Relaxed structures: Mg4SnSi3N8

One point defect at a time was put into Mg4SnSi3N8: N vacancy (next to 1 Si); Mg vacancy (site 3 of 3); H interstitial. The perfect cell has 32 atoms. Its lattice was held, and the atoms relaxed.

Mg4SnSi3N8 (P-4), relaxed in PBEsol (VASP):
{"group": "P-4", "cell": {"a": 4.659, "c": 8.401}, "sites": [["Mg", "1b", 0, 0, 0.5], ["Mg", "1c", 0.5, 0.5, 0], ["Mg", "2g", 0, 0.5, 0.7286], ["N", "4h", 0.2165, 0.2744, 0.1477], ["N", "4h", 0.2452, 0.6896, 0.3853], ["Si", "1d", 0.5, 0.5, 0.5], ["Si", "2g", 0, 0.5, 0.2653], ["Sn", "1a", 0, 0, 0]]}

A neutral N vacancy (next to 1 Si) in Mg4SnSi3N8 (P-4), 32-atom cell, spin-polarized, relaxed in PBEsol (VASP):
31
Lattice="-4.6589 4.6589 0 -4.6589 -4.6589 0 4.6589 0 8.4013" pbc="T T T"
Sn -4.657 4.644 0.006
Sn -4.823 0.23 0.099
N -3.433 -0.959 1.197
N -1.27 0.998 1.243
N -3.346 3.644 1.23
Mg -4.657 -2.315 2.247
Si -2.342 -0.018 2.194
Si -6.982 -0.081 2.311
Mg -4.589 2.328 2.283
N -3.214 -3.53 3.228
N -1.435 -1.193 3.162
N -3.209 1.109 3.241
N -6.098 -1.203 3.308
Si -2.316 -2.337 4.189
Mg -4.658 -0.004 4.23
Mg -0.019 -0.023 4.202
Si -2.334 2.274 4.248
N -3.499 -1.445 5.134
N -1.133 -3.193 5.17
N 1.14 -1.465 5.175
N -1.14 1.402 5.193
Mg 2.323 0.011 6.101
Si -0.013 -2.305 6.209
Mg -2.317 -0.03 6.176
Si 0.039 2.309 6.157
N 1.054 1.27 7.111
N -0.98 3.402 7.109
N -0.977 -1.247 7.221
N -3.657 1.264 7.166
Mg 2.248 -2.192 8.265
Mg -2.31 -2.351 8.377

A neutral Mg vacancy (site 3 of 3) in Mg4SnSi3N8 (P-4), 32-atom cell, spin-polarized, relaxed in PBEsol (VASP):
{"group": "I-4", "cell": {"a": 6.589, "c": 16.803}, "sites": [["Mg", "2a", 0, 0, 0], ["Mg", "2b", 0, 0, 0.5], ["Mg", "2c", 0, 0.5, 0.25], ["Mg", "8g", 0.2416, 0.744, 0.6381], ["N", "8g", 0.0252, 0.255, 0.0741], ["N", "8g", 0.0313, 0.2543, 0.5731], ["N", "8g", 0.0318, 0.7777, 0.3082], ["N", "8g", 0.0353, 0.7945, 0.8107], ["Si", "4e", 0, 0, 0.2526], ["Si", "8g", 0.2474, 0.7488, 0.3684], ["Sn", "4f", 0, 0.5, 0.0002]]}

A neutral H interstitial in Mg4SnSi3N8 (P-4), 32-atom cell, spin-polarized, relaxed in PBEsol (VASP):
33
Lattice="-4.6589 4.6589 0 -4.6589 -4.6589 0 4.6589 0 8.4013" pbc="T T T"
Mg -6.962 2.263 0.007
Sn -4.668 -0.12 0.2
N -1.253 0.964 1.235
N -3.347 3.624 1.217
N -3.25 -1.099 1.315
N -5.914 1.057 1.347
Mg -4.623 -2.391 2.236
Si -6.967 -0.034 2.23
Si -2.253 -0.061 2.266
Mg -4.602 2.318 2.324
N -3.216 -3.582 3.242
N -6.088 -1.222 3.189
N -1.396 -1.189 3.31
N -3.171 1.065 3.261
Mg -4.665 -0.116 4.118
Si -2.317 -2.408 4.2
Mg 0.03 -0.04 4.208
Si -2.276 2.273 4.176
N -1.134 -3.365 5.117
N -3.541 -1.549 5.149
N 1.181 -1.521 5.114
N -1.131 1.384 5.179
Si 0.027 -2.45 6.035
Mg -2.481 0.006 5.965
Mg 2.329 -0.089 6.151
Si 0.009 2.245 6.202
H -0.509 -0.38 6.503
N -1.025 -1.242 6.778
N -3.689 1.25 7.153
N 0.989 1.172 7.218
N -1.001 3.309 7.164
Mg -2.282 -2.335 8.39
Sn -0.005 4.591 8.396
